Relaxed structures: CuAgIn5Sn

Hydrostatic pressure was applied to CuAgIn5Sn. The atoms and the lattice relaxed at each pressure.

CuAgIn5Sn (P4mm), unstable to distortion according to a learned potential, relaxed in r2SCAN (VASP):
{"group": "P4mm", "cell": {"a": 3.19, "c": 17.893}, "sites": [["Ag", "1b", 0.5, 0.5, 0.128], ["Cu", "1b", 0.5, 0.5, 0.6238], ["In", "1a", 0, 0, 0.2397], ["In", "1a", 0, 0, 0.5289], ["In", "1a", 0, 0, 0.7189], ["In", "1b", 0.5, 0.5, 0.3843], ["In", "1b", 0.5, 0.5, 0.8643], ["Sn", "1a", 0, 0, 0.0121]]}

CuAgIn5Sn (P4mm), unstable to distortion according to a learned potential, relaxed in PBEsol (VASP):
{"group": "P4mm", "cell": {"a": 3.181, "c": 17.485}, "sites": [["Ag", "1b", 0.5, 0.5, 0.1275], ["Cu", "1b", 0.5, 0.5, 0.6241], ["In", "1a", 0, 0, 0.2392], ["In", "1a", 0, 0, 0.5279], ["In", "1a", 0, 0, 0.7202], ["In", "1b", 0.5, 0.5, 0.3838], ["In", "1b", 0.5, 0.5, 0.8646], ["Sn", "1a", 0, 0, 0.0127]]}

CuAgIn5Sn (P4mm), at 0.5 GPa, relaxed in r2SCAN (VASP):
{"group": "P4mm", "cell": {"a": 3.181, "c": 17.824}, "sites": [["Ag", "1b", 0.5, 0.5, 0.1281], ["Cu", "1b", 0.5, 0.5, 0.6238], ["In", "1a", 0, 0, 0.2402], ["In", "1a", 0, 0, 0.5285], ["In", "1a", 0, 0, 0.7192], ["In", "1b", 0.5, 0.5, 0.3842], ["In", "1b", 0.5, 0.5, 0.8642], ["Sn", "1a", 0, 0, 0.0118]]}

CuAgIn5Sn (P4mm), at 0.5 GPa, relaxed in PBEsol (VASP):
{"group": "P4mm", "cell": {"a": 3.172, "c": 17.421}, "sites": [["Ag", "1b", 0.5, 0.5, 0.1278], ["Cu", "1b", 0.5, 0.5, 0.624], ["In", "1a", 0, 0, 0.2398], ["In", "1a", 0, 0, 0.5275], ["In", "1a", 0, 0, 0.7203], ["In", "1b", 0.5, 0.5, 0.3838], ["In", "1b", 0.5, 0.5, 0.8644], ["Sn", "1a", 0, 0, 0.0125]]}

CuAgIn5Sn (P4mm), at 1 GPa, relaxed in r2SCAN (VASP):
{"group": "P4mm", "cell": {"a": 3.172, "c": 17.755}, "sites": [["Ag", "1b", 0.5, 0.5, 0.1282], ["Cu", "1b", 0.5, 0.5, 0.6239], ["In", "1a", 0, 0, 0.2405], ["In", "1a", 0, 0, 0.5282], ["In", "1a", 0, 0, 0.7195], ["In", "1b", 0.5, 0.5, 0.3842], ["In", "1b", 0.5, 0.5, 0.8641], ["Sn", "1a", 0, 0, 0.0114]]}

CuAgIn5Sn (P4mm), at 1 GPa, relaxed in PBEsol (VASP):
{"group": "P4mm", "cell": {"a": 3.164, "c": 17.367}, "sites": [["Ag", "1b", 0.5, 0.5, 0.1278], ["Cu", "1b", 0.5, 0.5, 0.6241], ["In", "1a", 0, 0, 0.24], ["In", "1a", 0, 0, 0.5273], ["In", "1a", 0, 0, 0.7205], ["In", "1b", 0.5, 0.5, 0.3838], ["In", "1b", 0.5, 0.5, 0.8644], ["Sn", "1a", 0, 0, 0.0122]]}

CuAgIn5Sn (P4mm), at 1.5 GPa, relaxed in r2SCAN (VASP):
{"group": "P4mm", "cell": {"a": 3.165, "c": 17.677}, "sites": [["Ag", "1b", 0.5, 0.5, 0.1283], ["Cu", "1b", 0.5, 0.5, 0.6239], ["In", "1a", 0, 0, 0.2409], ["In", "1a", 0, 0, 0.5279], ["In", "1a", 0, 0, 0.7197], ["In", "1b", 0.5, 0.5, 0.3842], ["In", "1b", 0.5, 0.5, 0.8639], ["Sn", "1a", 0, 0, 0.0112]]}

CuAgIn5Sn (P4mm), at 1.5 GPa, relaxed in PBEsol (VASP):
{"group": "P4mm", "cell": {"a": 3.157, "c": 17.309}, "sites": [["Ag", "1b", 0.5, 0.5, 0.1279], ["Cu", "1b", 0.5, 0.5, 0.624], ["In", "1a", 0, 0, 0.2404], ["In", "1a", 0, 0, 0.5269], ["In", "1a", 0, 0, 0.7207], ["In", "1b", 0.5, 0.5, 0.3838], ["In", "1b", 0.5, 0.5, 0.8643], ["Sn", "1a", 0, 0, 0.0119]]}
